Relaxed structures: HfNi4P2

Films of HfNi4P2 with (001) faces were cut to different thicknesses. Each has the bulk's composition, and bare surfaces. The in-plane lattice was held at the bulk's, and all atoms relaxed.

The (001) surface of HfNi4P2 (P42/mnm), 3.5 Å film, relaxed in r2SCAN:
14
Lattice="6.8689 0 0 0 6.8689 0 0 0 14.7653" pbc="T T F"
P 1.893 1.893 6.324
P 4.976 4.976 6.324
Ni 3.965 1.207 6.638
Ni 5.662 2.904 6.638
Ni 1.207 3.965 6.638
Ni 2.904 5.662 6.638
Hf 0 0 6.904
Hf 3.434 3.434 7.861
Ni 2.228 0.531 8.128
Ni 0.531 2.228 8.128
Ni 6.338 4.641 8.128
Ni 4.641 6.338 8.128
P 5.327 1.541 8.441
P 1.541 5.327 8.441

The (001) surface of HfNi4P2 (P42/mnm), 3.5 Å film, relaxed in PBEsol:
14
Lattice="6.8344 0 0 0 6.8344 0 0 0 14.7653" pbc="T T F"
P 1.874 1.874 6.351
P 4.961 4.961 6.351
Ni 3.959 1.177 6.609
Ni 5.657 2.875 6.609
Ni 1.177 3.959 6.609
Ni 2.875 5.657 6.609
Hf 0 0 6.908
Hf 3.417 3.417 7.857
Ni 2.24 0.542 8.156
Ni 0.542 2.24 8.156
Ni 6.292 4.594 8.156
Ni 4.594 6.292 8.156
P 5.291 1.543 8.414
P 1.543 5.291 8.414

The (001) surface of HfNi4P2 (P42/mnm), 3.5 Å film, relaxed in r2SCAN+rVV10:
14
Lattice="6.8504 0 0 0 6.8504 0 0 0 14.7653" pbc="T T F"
P 1.886 1.886 6.324
P 4.965 4.965 6.324
Ni 3.96 1.196 6.63
Ni 5.654 2.89 6.63
Ni 1.196 3.96 6.63
Ni 2.89 5.654 6.63
Hf 0 0 6.904
Hf 3.425 3.425 7.861
Ni 2.229 0.535 8.135
Ni 0.535 2.229 8.135
Ni 6.316 4.622 8.135
Ni 4.622 6.316 8.135
P 5.311 1.54 8.441
P 1.54 5.311 8.441

The (001) surface of HfNi4P2 (P42/mnm), 5.3 Å film, relaxed in r2SCAN:
21
Lattice="6.8689 0 0 0 6.8689 0 0 0 16.5307" pbc="T T F"
P 1.876 1.876 6.393
P 4.993 4.993 6.393
Ni 3.966 1.158 6.64
Ni 5.711 2.903 6.64
Ni 1.158 3.966 6.64
Ni 2.903 5.711 6.64
Hf 0 0 6.663
Ni 2.261 0.582 8.265
P 5.387 1.481 8.265
Ni 0.582 2.261 8.265
Hf 3.434 3.434 8.265
Ni 6.287 4.608 8.265
P 1.481 5.387 8.265
Ni 4.608 6.287 8.265
Hf 0 0 9.868
Ni 3.966 1.158 9.89
Ni 5.711 2.903 9.89
Ni 1.158 3.966 9.89
Ni 2.903 5.711 9.89
P 1.876 1.876 10.138
P 4.993 4.993 10.138

The (001) surface of HfNi4P2 (P42/mnm), 5.3 Å film, relaxed in PBEsol:
21
Lattice="6.8344 0 0 0 6.8344 0 0 0 16.5307" pbc="T T F"
P 1.873 1.873 6.401
P 4.962 4.962 6.401
Ni 3.96 1.138 6.621
Ni 5.697 2.874 6.621
Ni 1.138 3.96 6.621
Ni 2.874 5.697 6.621
Hf 0 0 6.664
Ni 2.265 0.59 8.265
P 5.357 1.477 8.265
Ni 0.59 2.265 8.265
Hf 3.417 3.417 8.265
Ni 6.245 4.569 8.265
P 1.477 5.357 8.265
Ni 4.569 6.245 8.265
Hf 0 0 9.867
Ni 3.96 1.138 9.909
Ni 5.697 2.874 9.909
Ni 1.138 3.96 9.909
Ni 2.874 5.697 9.909
P 1.873 1.873 10.13
P 4.962 4.962 10.13

The (001) surface of HfNi4P2 (P42/mnm), 5.3 Å film, relaxed in r2SCAN+rVV10:
21
Lattice="6.8504 0 0 0 6.8504 0 0 0 16.5307" pbc="T T F"
P 1.874 1.874 6.391
P 4.976 4.976 6.391
Ni 3.961 1.149 6.636
Ni 5.702 2.889 6.636
Ni 1.149 3.961 6.636
Ni 2.889 5.702 6.636
Hf 0 0 6.662
Ni 2.261 0.585 8.265
P 5.373 1.477 8.265
Ni 0.585 2.261 8.265
Hf 3.425 3.425 8.265
Ni 6.266 4.59 8.265
P 1.477 5.373 8.265
Ni 4.59 6.266 8.265
Hf 0 0 9.869
Ni 3.961 1.149 9.895
Ni 5.702 2.889 9.895
Ni 1.149 3.961 9.895
Ni 2.889 5.702 9.895
P 1.874 1.874 10.14
P 4.976 4.976 10.14

The (001) surface of HfNi4P2 (P42/mnm), 7.1 Å film, relaxed in r2SCAN:
28
Lattice="6.8689 0 0 0 6.8689 0 0 0 18.296" pbc="T T F"
P 1.858 1.858 6.408
P 5.01 5.01 6.408
Ni 3.98 1.141 6.628
Ni 5.728 2.889 6.628
Ni 1.141 3.98 6.628
Ni 2.889 5.728 6.628
Hf 0 0 6.691
Hf 3.434 3.434 8.079
Ni 2.271 0.58 8.308
P 5.38 1.489 8.26
Ni 0.58 2.271 8.308
Ni 6.289 4.598 8.308
P 1.489 5.38 8.26
Ni 4.598 6.289 8.308
Ni 4.014 1.164 9.988
P 1.945 1.945 10.036
Ni 5.705 2.855 9.988
Ni 1.164 4.014 9.988
P 4.923 4.923 10.036
Ni 2.855 5.705 9.988
Hf 0 0 10.217
Hf 3.434 3.434 11.605
Ni 2.293 0.545 11.668
Ni 0.545 2.293 11.668
Ni 6.323 4.576 11.668
Ni 4.576 6.323 11.668
P 5.293 1.576 11.888
P 1.576 5.293 11.888

The (001) surface of HfNi4P2 (P42/mnm), 7.1 Å film, relaxed in PBEsol:
28
Lattice="6.8344 0 0 0 6.8344 0 0 0 18.296" pbc="T T F"
P 1.857 1.857 6.418
P 4.977 4.977 6.418
Ni 3.97 1.126 6.609
Ni 5.709 2.865 6.609
Ni 1.126 3.97 6.609
Ni 2.865 5.709 6.609
Hf 0 0 6.686
Hf 3.417 3.417 8.115
Ni 2.273 0.586 8.303
P 5.351 1.484 8.257
Ni 0.586 2.273 8.303
Ni 6.248 4.561 8.303
P 1.484 5.351 8.257
Ni 4.561 6.248 8.303
Ni 4.003 1.144 9.993
P 1.933 1.933 10.039
Ni 5.69 2.831 9.993
Ni 1.144 4.003 9.993
P 4.901 4.901 10.039
Ni 2.831 5.69 9.993
Hf 0 0 10.181
Hf 3.417 3.417 11.61
Ni 2.291 0.552 11.687
Ni 0.552 2.291 11.687
Ni 6.282 4.543 11.687
Ni 4.543 6.282 11.687
P 5.274 1.56 11.878
P 1.56 5.274 11.878

The (001) surface of HfNi4P2 (P42/mnm), 7.1 Å film, relaxed in r2SCAN+rVV10:
28
Lattice="6.8504 0 0 0 6.8504 0 0 0 18.296" pbc="T T F"
P 1.857 1.857 6.408
P 4.993 4.993 6.408
Ni 3.974 1.134 6.626
Ni 5.717 2.877 6.626
Ni 1.134 3.974 6.626
Ni 2.877 5.717 6.626
Hf 0 0 6.689
Hf 3.425 3.425 8.092
Ni 2.27 0.582 8.308
P 5.366 1.485 8.262
Ni 0.582 2.27 8.308
Ni 6.269 4.581 8.308
P 1.485 5.366 8.262
Ni 4.581 6.269 8.308
Ni 4.007 1.156 9.988
P 1.941 1.941 10.034
Ni 5.695 2.844 9.988
Ni 1.156 4.007 9.988
P 4.91 4.91 10.034
Ni 2.844 5.695 9.988
Hf 0 0 10.204
Hf 3.425 3.425 11.607
Ni 2.291 0.549 11.67
Ni 0.549 2.291 11.67
Ni 6.302 4.559 11.67
Ni 4.559 6.302 11.67
P 5.282 1.568 11.888
P 1.568 5.282 11.888

The (001) surface of HfNi4P2 (P42/mnm), 8.8 Å film, relaxed in r2SCAN:
35
Lattice="6.8689 0 0 0 6.8689 0 0 0 20.0613" pbc="T T F"
P 1.867 1.867 6.404
P 5.002 5.002 6.404
Ni 3.975 1.158 6.624
Ni 5.711 2.893 6.624
Ni 1.158 3.975 6.624
Ni 2.893 5.711 6.624
Hf 0 0 6.693
Hf 3.434 3.434 8.12
Ni 2.281 0.579 8.288
P 5.377 1.492 8.266
Ni 0.579 2.281 8.288
Ni 6.29 4.588 8.288
P 1.492 5.377 8.266
Ni 4.588 6.29 8.288
Hf 0 0 10.031
Ni 4.005 1.161 10.031
P 1.928 1.928 10.031
Ni 5.708 2.864 10.031
Ni 1.161 4.005 10.031
P 4.941 4.941 10.031
Ni 2.864 5.708 10.031
Ni 2.281 0.579 11.773
P 5.377 1.492 11.795
Ni 0.579 2.281 11.773
Ni 6.29 4.588 11.773
P 1.492 5.377 11.795
Ni 4.588 6.29 11.773
Hf 3.434 3.434 11.941
Hf 0 0 13.368
Ni 3.975 1.158 13.437
Ni 5.711 2.893 13.437
Ni 1.158 3.975 13.437
Ni 2.893 5.711 13.437
P 1.867 1.867 13.657
P 5.002 5.002 13.657

The (001) surface of HfNi4P2 (P42/mnm), 8.8 Å film, relaxed in PBEsol:
35
Lattice="6.8344 0 0 0 6.8344 0 0 0 20.0613" pbc="T T F"
P 1.864 1.864 6.412
P 4.971 4.971 6.412
Ni 3.964 1.139 6.608
Ni 5.695 2.871 6.608
Ni 1.139 3.964 6.608
Ni 2.871 5.695 6.608
Hf 0 0 6.693
Hf 3.417 3.417 8.147
Ni 2.279 0.583 8.287
P 5.346 1.488 8.263
Ni 0.583 2.279 8.287
Ni 6.251 4.556 8.287
P 1.488 5.346 8.263
Ni 4.556 6.251 8.287
Hf 0 0 10.031
Ni 3.993 1.144 10.031
P 1.922 1.922 10.031
Ni 5.69 2.841 10.031
Ni 1.144 3.993 10.031
P 4.913 4.913 10.031
Ni 2.841 5.69 10.031
Ni 2.279 0.583 11.774
P 5.346 1.488 11.798
Ni 0.583 2.279 11.774
Ni 6.251 4.556 11.774
P 1.488 5.346 11.798
Ni 4.556 6.251 11.774
Hf 3.417 3.417 11.915
Hf 0 0 13.369
Ni 3.964 1.139 13.453
Ni 5.695 2.871 13.453
Ni 1.139 3.964 13.453
Ni 2.871 5.695 13.453
P 1.864 1.864 13.649
P 4.971 4.971 13.649

The (001) surface of HfNi4P2 (P42/mnm), 8.8 Å film, relaxed in r2SCAN+rVV10:
35
Lattice="6.8504 0 0 0 6.8504 0 0 0 20.0613" pbc="T T F"
P 1.865 1.865 6.406
P 4.985 4.985 6.406
Ni 3.969 1.149 6.624
Ni 5.702 2.881 6.624
Ni 1.149 3.969 6.624
Ni 2.881 5.702 6.624
Hf 0 0 6.694
Hf 3.425 3.425 8.134
Ni 2.278 0.58 8.291
P 5.362 1.489 8.269
Ni 0.58 2.278 8.291
Ni 6.27 4.573 8.291
P 1.489 5.362 8.269
Ni 4.573 6.27 8.291
Hf 0 0 10.031
Ni 3.997 1.153 10.031
P 1.926 1.926 10.031
Ni 5.697 2.853 10.031
Ni 1.153 3.997 10.031
P 4.925 4.925 10.031
Ni 2.853 5.697 10.031
Ni 2.278 0.58 11.77
P 5.362 1.489 11.792
Ni 0.58 2.278 11.77
Ni 6.27 4.573 11.77
P 1.489 5.362 11.792
Ni 4.573 6.27 11.77
Hf 3.425 3.425 11.928
Hf 0 0 13.367
Ni 3.969 1.149 13.437
Ni 5.702 2.881 13.437
Ni 1.149 3.969 13.437
Ni 2.881 5.702 13.437
P 1.865 1.865 13.655
P 4.985 4.985 13.655
